Relaxed structures from a DFT study of N on O's site in MgO (Fm-3m)

They can include metastable forms and reference structures, such as a clean host or a free molecule. Learned potentials proposed many of the starting structures, and made any amorphous part.

A periodic cell (Mg39NO38, charge -1), relaxed in r2SCAN:
78
Lattice="-6.306 4.204 6.306 -6.306 -6.306 4.204 6.306 4.204 6.306" pbc="T T T"
O -2.105 -2.103 2.095
Mg -2.099 0.002 2.1
O -0.031 -0.031 2.101
Mg -6.3 -6.3 4.207
Mg -4.203 -4.203 4.248
O -4.203 -2.068 4.167
Mg -2.105 -2.105 4.205
Mg -4.203 -0.002 4.201
O -2.103 0.003 4.201
Mg 0.005 0.007 4.199
O -4.203 2.095 4.197
Mg -2.099 2.104 4.202
O -0.031 2.106 4.236
Mg 2.103 2.105 4.156
Mg -6.258 -4.202 6.304
N -4.203 -4.202 6.304
O -6.337 -2.067 6.304
Mg -4.202 -2.146 6.303
O -2.068 -2.067 6.303
Mg -6.304 0.002 6.303
O -4.203 0 6.302
Mg -2.101 0.001 6.303
O 0.005 0.005 6.31
O -6.301 2.1 6.308
Mg -4.204 2.102 6.307
O -2.105 2.099 6.308
Mg 0.001 2.105 6.305
O 2.103 2.108 6.302
O -4.203 4.171 6.274
O -8.409 -2.102 8.406
Mg -6.301 -2.103 8.401
O -4.203 -2.064 8.438
Mg -2.106 -2.103 8.401
Mg -8.407 0.001 8.408
O -6.301 0.007 8.403
Mg -4.202 0.004 8.403
O -2.104 0.007 8.403
Mg 0.002 0.002 8.408
Mg -6.305 2.106 8.408
O -4.203 2.107 8.409
Mg -2.102 2.105 8.408
O 0.005 2.102 8.402
Mg 2.103 2.102 8.404
O -2.068 4.174 8.407
Mg 0 4.207 8.406
O 2.103 4.213 8.397
Mg -4.203 4.253 8.408
Mg -8.41 -2.097 10.514
O -6.303 -2.098 10.509
Mg -4.203 -2.099 10.504
O -2.102 -2.098 10.509
O -8.375 0.001 10.476
Mg -6.306 0.003 10.508
O -4.202 0.012 10.515
Mg -2.099 0.003 10.508
O -0.032 0.002 10.476
O -6.303 2.104 10.51
Mg -4.203 2.108 10.51
O -2.103 2.104 10.51
Mg 0.006 2.1 10.511
O -4.204 4.175 10.545
Mg -2.106 4.211 10.505
O 0.002 4.207 10.506
O -2.067 6.31 10.541
Mg 0 6.308 10.509
Mg -8.454 0.002 12.611
O -6.306 0.003 12.611
Mg -4.203 0.002 12.611
O -2.1 0.002 12.61
Mg -6.306 2.104 12.611
O -4.202 2.098 12.621
Mg -2.099 2.104 12.611
Mg -4.203 4.21 12.613
O -2.105 4.209 12.616
Mg -2.102 6.309 12.609
O -6.304 2.103 14.712
Mg -4.203 2.104 14.717
O -4.203 4.203 14.715

A periodic cell (Mg39NO38, charge +1, atomic moments summing to 1.5 μB), relaxed in r2SCAN:
78
Lattice="-6.306 4.204 6.306 -6.306 -6.306 4.204 6.306 4.204 6.306" pbc="T T T"
O -2.107 -2.108 2.111
Mg -2.116 -0.01 2.103
O -0.006 0 2.096
Mg -4.22 -4.237 4.091
O -4.204 -2.136 4.239
Mg -2.097 -2.097 4.208
Mg -4.202 0.008 4.206
O -2.103 0.003 4.203
Mg -0.003 0 4.197
O -4.202 2.104 4.199
Mg -2.114 2.105 4.205
O 0.029 2.109 4.17
Mg 2.12 2.141 4.313
Mg -6.43 -4.224 6.288
N -4.203 -4.202 6.304
O -6.283 -2.129 6.307
O -2.094 -2.098 6.31
Mg -4.181 -2.007 6.341
Mg -6.308 0.009 6.302
O -4.202 0.02 6.309
Mg -2.09 0.014 6.302
O 0.007 0.011 6.294
O -6.308 2.102 6.305
Mg -4.202 2.1 6.295
O -2.091 2.108 6.302
Mg 0.001 2.108 6.316
O 2.106 2.107 6.329
Mg -2.1 4.199 6.297
O -0.002 4.207 6.31
O 4.202 4.205 6.309
O -8.404 -2.1 8.401
Mg -6.305 -2.093 8.414
O -4.199 -2.087 8.423
Mg -2.09 -2.088 8.417
Mg -8.407 -0.001 8.395
O -6.314 -0.002 8.409
Mg -4.204 0.007 8.416
O -2.098 0.005 8.406
Mg -0.007 0 8.392
Mg -6.316 2.092 8.409
O -4.204 2.087 8.403
Mg -2.098 2.098 8.408
O 0 2.105 8.414
Mg 2.102 2.102 8.409
Mg -4.225 4.114 8.37
O -2.123 4.236 8.405
Mg 0.013 4.2 8.411
O 2.102 4.195 8.42
O -10.512 -2.112 10.492
Mg -4.203 -2.089 10.525
O -8.435 -0.001 10.54
Mg -6.292 0.002 10.506
O -4.204 0.003 10.512
Mg -2.117 0.001 10.501
O 0.006 -0.003 10.516
O -6.303 2.104 10.507
Mg -4.204 2.098 10.505
O -2.104 2.107 10.507
Mg -0.003 2.103 10.509
O -4.202 4.244 10.472
Mg -2.096 4.207 10.507
O 0.004 4.203 10.51
O -2.105 6.314 10.5
Mg 0.018 6.309 10.516
Mg -8.281 0.024 12.626
O -6.276 0.003 12.612
Mg -4.203 0.002 12.611
O -2.13 0.002 12.61
Mg -6.29 2.117 12.608
O -4.202 2.115 12.597
Mg -2.113 2.11 12.606
Mg -4.202 4.209 12.607
O -2.1 4.205 12.603
Mg -2.093 6.31 12.625
Mg -0.01 8.399 12.601
O -6.302 2.105 14.708
Mg -4.203 2.094 14.697
O -4.205 4.203 14.687

A periodic cell (Mg39NO38, charge +3, atomic moments summing to 1.6 μB), relaxed in r2SCAN:
78
Lattice="-6.306 4.204 6.306 -6.306 -6.306 4.204 6.306 4.204 6.306" pbc="T T T"
O -2.08 -2.107 2.126
Mg -2.127 -0.024 2.106
O 0.007 0.042 2.086
N 0.955 2.101 3.248
Mg -4.183 -4.211 3.977
Mg -2.101 -2.122 4.211
Mg -0.007 -0.117 4.203
Mg -4.203 0.009 4.193
O -2.084 0.017 4.2
O -4.217 2.12 4.21
Mg -2.227 2.109 4.195
O 0.017 2.101 4.183
O -4.201 -2.172 4.256
Mg 2.457 2.104 4.511
Mg -6.62 -4.207 5.957
O -2.141 -2.167 6.3
O -6.301 -2.148 6.283
Mg -4.212 -1.944 6.315
Mg -6.301 0.029 6.276
O -4.199 0.032 6.295
Mg -2.09 0.02 6.285
O 0.008 0.024 6.264
O -6.278 2.115 6.312
Mg -4.199 2.108 6.304
O -2.071 2.12 6.274
O 0.014 4.182 6.28
Mg 0.01 2.111 6.423
O 2.12 2.108 6.37
O -4.181 -2.151 8.394
O -8.386 -2.118 8.391
Mg -2.049 -2.08 8.384
Mg -6.311 -1.994 8.407
Mg -8.39 0 8.379
O -6.298 0.004 8.388
Mg -4.194 0.016 8.39
O -2.097 -0.003 8.363
Mg 0 -0.003 8.358
Mg -6.295 2.075 8.407
O -4.191 2.077 8.407
Mg -2.09 2.098 8.398
O 0.008 2.112 8.419
Mg 2.127 2.108 8.412
Mg -4.21 4.048 8.42
Mg 0.041 4.202 8.408
O 2.115 4.189 8.419
O -2.139 4.262 8.409
Mg -2.175 -0.008 10.406
O 0.033 -0.004 10.414
Mg -8.4 -2.096 10.505
Mg -4.194 -2.084 10.535
O -2.086 -2.105 10.496
O -8.433 -0.009 10.539
Mg -6.273 -0.003 10.486
O -4.203 -0.016 10.474
O -6.292 2.082 10.503
Mg -4.182 2.071 10.514
O -2.089 2.087 10.492
Mg 0.011 2.123 10.469
O -4.178 4.249 10.497
Mg -2.047 4.175 10.498
O 0.024 4.196 10.499
O -2.001 6.307 10.472
Mg 0.049 6.307 10.509
O -10.507 -2.036 10.558
Mg -8.174 -0.005 12.591
O -6.232 -0.009 12.586
Mg -4.205 -0.002 12.589
O -2.171 -0.003 12.598
Mg -6.266 2.101 12.601
O -4.192 2.111 12.585
Mg -2.126 2.128 12.594
Mg -4.187 4.187 12.611
O -2.079 4.218 12.591
Mg -2.007 6.311 12.693
O -4.183 4.2 14.644
O -6.284 2.109 14.682
Mg -4.202 2.101 14.672
Mg -6.289 2.08 16.765

A periodic cell (Mg39NO38, atomic moments summing to 0.7 μB), relaxed in r2SCAN:
78
Lattice="-6.306 4.204 6.306 -6.306 -6.306 4.204 6.306 4.204 6.306" pbc="T T T"
O -2.102 -2.1 2.11
Mg -2.101 0.004 2.106
O 0 0.004 2.1
Mg -4.232 -4.226 4.176
O -4.205 -2.107 4.212
Mg -2.107 -2.104 4.215
Mg -4.203 0.004 4.207
O -2.099 0.003 4.204
Mg 0.009 0.011 4.195
O -4.2 2.1 4.199
Mg -2.101 2.107 4.201
O 0.015 2.111 4.194
Mg 2.135 2.133 4.236
Mg -6.325 -4.178 6.278
N -4.202 -4.199 6.309
O -6.33 -2.07 6.308
Mg -4.223 -2.079 6.334
O -2.098 -2.096 6.311
Mg -6.312 0.01 6.308
O -4.205 0.007 6.309
Mg -2.1 0.005 6.304
O 0.004 0.008 6.3
O -6.301 2.105 6.314
Mg -4.201 2.101 6.302
O -2.093 2.102 6.3
Mg 0.006 2.108 6.308
O 2.106 2.111 6.31
O -4.202 4.183 6.281
Mg -2.099 4.204 6.309
O 4.206 4.209 6.313
O -8.407 -2.098 8.41
Mg -6.304 -2.093 8.409
O -4.201 -2.071 8.436
Mg -2.098 -2.095 8.413
Mg -8.409 0.003 8.409
O -6.31 0.009 8.417
Mg -4.202 0.011 8.415
O -2.102 0.007 8.402
Mg -0.004 0.003 8.4
Mg -6.303 2.107 8.413
O -4.199 2.105 8.408
Mg -2.092 2.102 8.409
O 0.01 2.101 8.406
Mg 2.105 2.104 8.409
Mg -4.181 4.191 8.384
O -2.072 4.182 8.41
Mg 0.007 4.201 8.411
O 2.105 4.205 8.412
O -6.303 -2.097 10.512
Mg -4.201 -2.089 10.518
Mg 0.001 -2.099 10.509
O -8.42 0 10.523
Mg -6.303 0.004 10.516
O -4.204 0.011 10.518
Mg -2.106 0.006 10.505
O -0.024 0.004 10.483
O -6.304 2.108 10.512
Mg -4.2 2.108 10.51
O -2.104 2.108 10.511
Mg -0.001 2.107 10.512
O -4.198 4.218 10.505
Mg -2.096 4.208 10.511
O 0.007 4.207 10.512
O -2.072 6.311 10.54
Mg 0.009 6.31 10.518
Mg -8.385 -0.016 12.644
O -6.3 0.002 12.614
Mg -4.202 0.005 12.614
O -2.104 0.007 12.612
Mg -6.303 2.107 12.611
O -4.203 2.111 12.61
Mg -2.105 2.115 12.612
Mg -4.203 4.213 12.613
O -2.108 4.215 12.616
Mg -2.093 6.312 12.622
O -6.304 2.106 14.71
Mg -4.202 2.099 14.709
O -4.203 4.206 14.71

A periodic cell (Mg39NO38, charge +2, atomic moments summing to 2.4 μB), relaxed in r2SCAN:
78
Lattice="-6.306 4.204 6.306 -6.306 -6.306 4.204 6.306 4.204 6.306" pbc="T T T"
O -2.098 -2.101 2.107
Mg -2.123 -0.004 2.104
O 0.021 0.027 2.103
Mg -4.204 -4.195 4.074
O -4.203 -2.116 4.225
Mg -2.092 -2.092 4.195
Mg -4.203 0.026 4.195
O -2.102 0.006 4.204
Mg -0.008 -0.005 4.21
O -4.202 2.12 4.212
Mg -2.121 2.111 4.208
O 0.02 2.104 4.184
Mg 2.104 2.098 4.331
Mg -6.438 -4.198 6.306
N -4.203 -4.202 6.304
O -6.285 -2.118 6.303
O -2.122 -2.124 6.302
Mg -4.204 -1.961 6.298
Mg -6.313 0.023 6.301
O -4.203 0.034 6.303
Mg -2.092 0.02 6.301
O -0.001 0.003 6.298
O -6.31 2.114 6.306
Mg -4.205 2.102 6.302
O -2.099 2.113 6.306
Mg -0.006 2.107 6.324
O 2.101 2.103 6.33
O 0.006 4.203 6.306
Mg 2.106 4.208 6.323
O 4.205 4.204 6.306
O -8.412 -2.096 8.405
Mg -6.317 -2.096 8.413
O -4.204 -2.13 8.377
Mg -2.092 -2.096 8.413
Mg -8.4 0 8.387
O -6.307 -0.007 8.405
Mg -4.201 0.004 8.409
O -2.096 -0.008 8.405
Mg -0.003 -0.001 8.389
Mg -6.313 2.086 8.41
O -4.203 2.073 8.409
Mg -2.092 2.083 8.41
O -0.001 2.104 8.415
Mg 2.104 2.109 8.4
Mg -4.203 4.068 8.413
O -2.121 4.225 8.408
Mg 0.022 4.202 8.41
O 2.102 4.198 8.417
O -10.507 -2.069 10.538
Mg -8.394 -2.103 10.502
Mg -0.008 -2.104 10.502
O -8.426 0.003 10.528
Mg -6.285 -0.004 10.503
O -4.204 -0.013 10.499
Mg -2.123 -0.004 10.503
O 0.018 0.003 10.53
O -6.304 2.1 10.507
Mg -4.203 2.081 10.516
O -2.101 2.101 10.507
Mg -0.008 2.112 10.503
O -4.203 4.223 10.486
Mg -2.092 4.199 10.514
O 0.002 4.21 10.51
O -2.117 6.308 10.487
Mg 0.023 6.315 10.514
Mg -8.273 -0.001 12.609
O -6.276 0.003 12.61
Mg -4.203 0.002 12.611
O -2.13 0.002 12.611
Mg -6.283 2.11 12.607
O -4.202 2.112 12.6
Mg -2.122 2.11 12.607
Mg -4.203 4.202 12.617
O -2.098 4.208 12.601
Mg -2.097 6.312 12.627
O -6.305 2.107 14.711
Mg -4.206 2.103 14.695
O -4.201 4.207 14.687

A periodic cell (Mg39NO38, charge +3, atomic moments summing to 1.6 μB), relaxed in r2SCAN:
78
Lattice="-6.306 4.204 6.306 -6.306 -6.306 4.204 6.306 4.204 6.306" pbc="T T T"
O -2.076 -2.102 2.132
Mg -2.126 -0.021 2.106
O 0.007 0.03 2.076
O 0.448 2.091 3.769
Mg -4.19 -4.21 4.009
Mg -2.085 -2.12 4.212
Mg 0.028 -0.105 4.18
Mg -4.207 0.011 4.202
O -2.053 0.047 4.197
O -4.232 2.123 4.217
Mg -2.269 2.11 4.198
O -4.188 -2.157 4.254
Mg 2.414 2.122 4.532
Mg -6.632 -4.189 6.01
O 0.021 0.052 6.248
O -2.122 -2.15 6.298
O -6.293 -2.13 6.281
Mg -4.195 -1.958 6.312
Mg -6.296 0.028 6.28
O -4.186 0.031 6.295
Mg -2.079 0.025 6.285
O -6.278 2.115 6.316
Mg -4.203 2.109 6.311
O -2.046 2.121 6.261
O 0.025 4.155 6.26
Mg 2.118 4.227 6.343
O 2.113 2.107 6.389
Mg 0.021 2.11 6.477
N -4.907 -4.263 7.018
O -8.357 -2.143 8.391
O -4.165 -2.134 8.399
Mg -2.049 -2.077 8.391
Mg -6.274 -1.999 8.383
Mg -8.381 -0.001 8.391
O -6.289 0.008 8.392
Mg -4.182 0.015 8.392
O -2.085 0.004 8.368
Mg 0.005 -0.001 8.379
Mg -6.286 2.081 8.409
O -4.179 2.082 8.406
Mg -2.086 2.1 8.414
O 0.011 2.113 8.445
Mg 2.132 2.106 8.432
Mg -4.195 4.067 8.414
Mg 0.036 4.205 8.422
O 2.113 4.192 8.431
O -2.125 4.253 8.407
Mg -2.164 -0.004 10.418
O 0.024 -0.002 10.443
Mg -8.388 -2.099 10.5
O -2.089 -2.101 10.504
O -10.497 -2.046 10.55
O -8.429 -0.014 10.545
Mg -6.272 -0.004 10.487
O -4.199 -0.015 10.483
O -6.285 2.087 10.505
Mg -4.177 2.073 10.518
O -2.088 2.086 10.505
Mg 0.011 2.125 10.488
O -4.16 4.23 10.508
Mg -2.052 4.18 10.507
O 0.021 4.202 10.505
O -2.02 6.31 10.493
Mg 0.038 6.311 10.518
Mg -8.194 -0.003 12.607
O -6.243 -0.011 12.587
Mg -4.217 0.002 12.595
O -2.183 0.002 12.619
Mg -6.267 2.103 12.601
O -4.194 2.113 12.599
Mg -2.125 2.136 12.6
Mg -4.18 4.186 12.626
O -2.078 4.22 12.605
Mg -2.006 6.312 12.695
O -6.285 2.118 14.686
Mg -4.207 2.105 14.687
O -4.179 4.197 14.665
Mg -6.291 2.085 16.779

A periodic cell (Mg80NO79, charge -1), relaxed in r2SCAN:
160
Lattice="-4.204 8.408 8.408 -8.408 8.408 -4.204 -4.204 -8.408 8.408" pbc="T T T"
Mg -8.407 6.31 -2.102
O -6.306 6.302 -2.102
O -8.443 8.374 -2.103
O -4.203 2.102 -0.004
Mg -2.097 2.102 -0.001
O -10.509 4.204 0.002
Mg -8.407 4.205 0.002
O -6.303 4.203 -0.001
Mg -4.202 4.205 -0.001
O -8.411 6.3 0.003
Mg -6.306 6.31 -0.001
Mg -8.403 8.414 -0.006
Mg -10.507 10.51 -0.003
Mg -6.305 0.001 2.104
O -4.202 0.001 2.101
Mg -2.098 0.001 2.101
O -10.508 2.102 2.099
Mg -8.407 2.102 2.106
O -6.295 2.102 2.094
Mg -4.199 2.102 2.101
O -2.105 2.102 2.1
Mg -10.509 4.203 2.105
O -8.403 4.207 2.096
Mg -6.305 4.203 2.104
O -4.202 4.204 2.101
O -10.512 6.314 2.095
Mg -8.408 6.306 2.102
O -6.305 6.299 2.109
Mg -10.511 8.409 2.1
O -8.413 8.406 2.107
O -10.521 10.51 2.11
Mg -8.409 10.51 2.097
Mg -10.511 12.611 2.1
Mg -6.307 -2.1 4.205
O -4.204 -2.102 4.204
Mg -2.101 -2.1 4.203
Mg -12.606 0.006 4.208
O -10.509 -0.035 4.169
Mg -8.412 0.006 4.21
O -6.298 -0.002 4.201
Mg -4.204 0 4.204
O -2.11 -0.002 4.207
O -8.372 2.102 4.169
Mg -6.308 2.102 4.207
O -4.204 2.102 4.204
Mg -12.606 4.198 4.208
O -10.509 4.239 4.169
Mg -8.412 4.199 4.21
O -6.298 4.207 4.201
Mg -4.204 4.205 4.204
O -2.11 4.207 4.207
Mg -10.51 6.302 4.205
O -8.404 6.312 4.201
Mg -6.307 6.304 4.205
O -4.204 6.306 4.204
O -10.513 8.409 4.205
Mg -8.409 8.407 4.202
O -6.307 8.409 4.202
Mg -10.513 10.51 4.203
O -8.412 10.51 4.203
O -10.513 12.611 4.206
Mg -10.509 2.102 4.252
Mg -6.304 -4.205 6.306
O -4.207 -4.202 6.298
Mg -8.409 -2.098 6.306
O -6.299 -2.109 6.305
Mg -4.203 -2.104 6.307
Mg -10.51 0.048 6.306
O -8.373 -0.035 6.307
Mg -6.31 0.001 6.307
O -4.205 0.001 6.307
Mg -12.563 2.102 6.306
N -10.51 2.102 6.306
Mg -8.456 2.102 6.306
O -6.303 2.102 6.308
Mg -4.208 2.102 6.307
O -12.647 4.239 6.305
Mg -10.51 4.156 6.306
O -8.373 4.239 6.307
Mg -6.31 4.203 6.307
O -4.205 4.204 6.307
Mg -12.611 6.302 6.306
O -10.51 6.31 6.306
Mg -8.409 6.302 6.306
O -6.299 6.313 6.305
Mg -4.203 6.308 6.307
O -12.611 8.409 6.309
Mg -10.51 8.404 6.306
O -8.409 8.409 6.303
Mg -6.304 8.409 6.306
Mg -12.613 10.51 6.309
O -10.51 10.51 6.306
Mg -8.407 10.51 6.303
O -12.611 12.611 6.309
Mg -10.51 12.616 6.306
O -8.409 12.611 6.303
O -4.239 -6.306 8.372
O -6.312 -4.201 8.403
O -8.405 -2.108 8.411
Mg -6.306 -2.102 8.408
O -4.207 -2.096 8.405
O -10.511 -0.035 8.443
Mg -8.414 0.006 8.403
O -6.3 -0.003 8.413
Mg -4.206 -0.001 8.409
O -12.648 2.102 8.443
Mg -10.51 2.102 8.36
O -8.373 2.102 8.444
Mg -6.31 2.102 8.409
O -4.205 2.102 8.412
Mg -12.607 4.199 8.402
O -10.511 4.239 8.443
Mg -8.414 4.199 8.403
O -6.3 4.207 8.413
Mg -4.206 4.206 8.409
O -12.616 6.312 8.411
Mg -10.51 6.302 8.407
O -8.405 6.312 8.411
Mg -6.306 6.306 8.408
O -4.207 6.3 8.405
O -14.713 8.408 8.409
Mg -12.611 8.407 8.41
O -10.507 8.409 8.407
Mg -8.406 8.407 8.407
O -6.312 8.405 8.403
Mg -14.713 10.51 8.412
O -12.608 10.51 8.409
Mg -10.507 10.51 8.409
Mg -6.302 -4.205 10.509
Mg -8.409 -2.1 10.509
O -6.313 -2.095 10.511
Mg -10.511 0.001 10.506
O -8.405 -0.002 10.518
Mg -6.308 0.001 10.51
O -10.512 2.102 10.513
Mg -8.41 2.102 10.508
O -6.298 2.102 10.521
O -12.617 4.207 10.516
Mg -10.511 4.203 10.506
O -8.405 4.207 10.518
Mg -6.308 4.203 10.51
O -14.716 6.299 10.503
Mg -12.612 6.306 10.51
O -10.509 6.313 10.517
Mg -8.409 6.304 10.509
O -6.313 6.299 10.511
Mg -14.713 8.409 10.514
O -12.607 8.405 10.504
Mg -6.305 -2.104 12.611
Mg -8.408 0 12.612
Mg -10.511 2.102 12.607
O -8.408 2.102 12.612
Mg -12.613 4.205 12.61
O -10.511 4.204 12.61
Mg -8.408 4.205 12.612
Mg -14.714 6.31 12.613
O -12.608 6.3 12.609
O -8.411 -0.002 14.706
O -10.518 2.102 14.703
Mg -8.405 2.102 14.716

A periodic cell (Mg80NO79, charge +1, atomic moments summing to 1.5 μB), relaxed in r2SCAN:
160
Lattice="-4.204 8.408 8.408 -8.408 8.408 -4.204 -4.204 -8.408 8.408" pbc="T T T"
O -4.204 4.202 -2.099
Mg -8.422 6.288 -2.105
O -6.309 6.289 -2.106
O -8.417 8.402 -2.11
O -4.211 2.102 0.001
Mg -2.123 2.099 -0.015
Mg -8.409 4.202 -0.002
O -6.31 4.201 0.003
Mg -4.21 4.202 0
O -8.404 6.309 -0.002
Mg -6.308 6.292 0.001
O -10.505 8.411 -0.003
Mg -8.407 8.406 -0.005
Mg -6.309 0.002 2.107
O -4.211 0 2.106
Mg -2.122 -0.014 2.099
O -10.513 2.098 2.086
Mg -8.406 2.101 2.088
O -6.316 2.102 2.111
Mg -4.213 2.101 2.101
O -2.122 2.099 2.098
Mg -10.509 4.206 2.089
O -8.414 4.199 2.108
Mg -6.309 4.204 2.103
O -4.21 4.205 2.101
O -10.507 6.3 2.109
Mg -8.408 6.306 2.102
O -6.309 6.312 2.095
Mg -10.507 8.408 2.101
O -8.402 8.413 2.095
Mg -6.307 8.406 2.115
O -10.5 10.51 2.092
Mg -8.409 10.511 2.116
Mg -10.507 12.61 2.097
Mg -10.535 2.069 4.106
O -2.101 -4.203 4.204
Mg -6.307 -2.098 4.209
O -4.204 -2.099 4.21
Mg -2.102 -2.103 4.205
O -10.518 -0.015 4.189
Mg -8.413 -0.003 4.201
O -6.314 0.007 4.214
Mg -4.204 -0.001 4.207
O -8.437 2.101 4.236
Mg -6.292 2.103 4.202
O -4.204 2.102 4.204
Mg -2.116 2.101 4.205
O -10.51 4.173 4.236
Mg -8.408 4.206 4.209
O -6.311 4.201 4.207
Mg -4.204 4.205 4.201
O -12.606 6.3 4.209
Mg -10.508 6.321 4.203
O -8.412 6.303 4.206
Mg -6.306 6.307 4.203
O -4.204 6.303 4.198
Mg -12.607 8.41 4.203
O -10.506 8.411 4.201
Mg -8.407 8.41 4.206
O -6.307 8.407 4.204
O -12.605 10.51 4.203
Mg -10.507 10.51 4.205
O -8.407 10.511 4.205
Mg -12.608 12.611 4.202
O -10.507 12.608 4.2
Mg -6.307 -4.204 6.308
O -4.199 -4.206 6.312
Mg -8.407 -2.117 6.306
O -6.311 -2.095 6.31
Mg -4.201 -2.102 6.309
Mg -10.536 -0.097 6.273
O -8.436 0.03 6.305
Mg -6.289 -0.003 6.309
O -4.198 -0.001 6.307
Mg -12.72 2.077 6.28
N -10.51 2.102 6.306
Mg -8.3 2.127 6.332
O -6.286 2.105 6.31
Mg -4.195 2.103 6.307
O -12.584 4.174 6.307
O -8.399 4.211 6.314
Mg -6.286 4.219 6.309
O -4.197 4.204 6.302
Mg -10.484 4.302 6.338
Mg -12.613 6.321 6.306
O -10.506 6.323 6.309
Mg -8.394 6.324 6.309
O -6.303 6.307 6.305
Mg -4.202 6.304 6.3
O -12.612 8.41 6.303
Mg -10.508 8.416 6.307
O -8.407 8.411 6.307
Mg -6.307 8.408 6.303
Mg -12.608 10.51 6.307
O -10.51 10.51 6.306
Mg -8.412 10.51 6.305
O -12.613 12.609 6.305
Mg -10.512 12.604 6.305
O -4.211 -6.314 8.402
O -6.305 -4.206 8.412
Mg -4.205 -4.208 8.408
O -8.414 -2.096 8.402
Mg -6.306 -2.102 8.408
O -10.509 0.032 8.376
Mg -8.407 0.004 8.408
O -6.307 0.002 8.404
O -12.583 2.103 8.376
O -8.401 2.11 8.414
Mg -6.285 2.105 8.423
O -14.706 4.197 8.398
Mg -12.607 4.207 8.411
O -10.501 4.219 8.423
Mg -8.394 4.218 8.422
O -6.302 4.204 8.409
O -12.609 6.303 8.403
Mg -10.507 6.324 8.425
O -8.408 6.309 8.41
Mg -6.306 6.306 8.408
O -4.205 6.303 8.406
Mg -12.613 8.409 8.405
O -10.513 8.412 8.412
Mg -8.412 8.409 8.41
O -6.31 8.408 8.407
Mg -4.218 8.394 8.394
O -12.613 10.51 8.407
Mg -10.512 10.51 8.407
Mg -10.485 2.135 8.506
Mg -6.322 -4.201 10.507
Mg -8.411 -2.102 10.507
O -6.301 -2.109 10.506
O -8.412 0.002 10.504
Mg -6.305 0 10.508
O -10.507 2.106 10.526
Mg -8.395 2.105 10.527
O -6.303 2.101 10.511
O -12.608 4.2 10.508
Mg -10.508 4.221 10.529
O -8.407 4.206 10.515
Mg -6.304 4.204 10.513
O -14.712 6.3 10.502
Mg -12.612 6.306 10.51
O -10.513 6.312 10.518
Mg -8.41 6.309 10.516
O -6.309 6.305 10.511
Mg -14.716 8.392 10.49
O -12.616 8.412 10.512
Mg -6.305 -2.106 12.607
Mg -8.409 -0.003 12.609
O -6.307 -0.004 12.605
Mg -10.512 2.104 12.617
O -8.408 2.102 12.612
Mg -6.304 2.1 12.607
Mg -12.611 4.203 12.615
O -10.509 4.208 12.619
Mg -8.407 4.207 12.614
Mg -14.716 6.288 12.596
O -12.615 6.309 12.617
O -8.409 -0.002 14.71
O -10.512 2.103 14.713
Mg -8.421 2.099 14.696
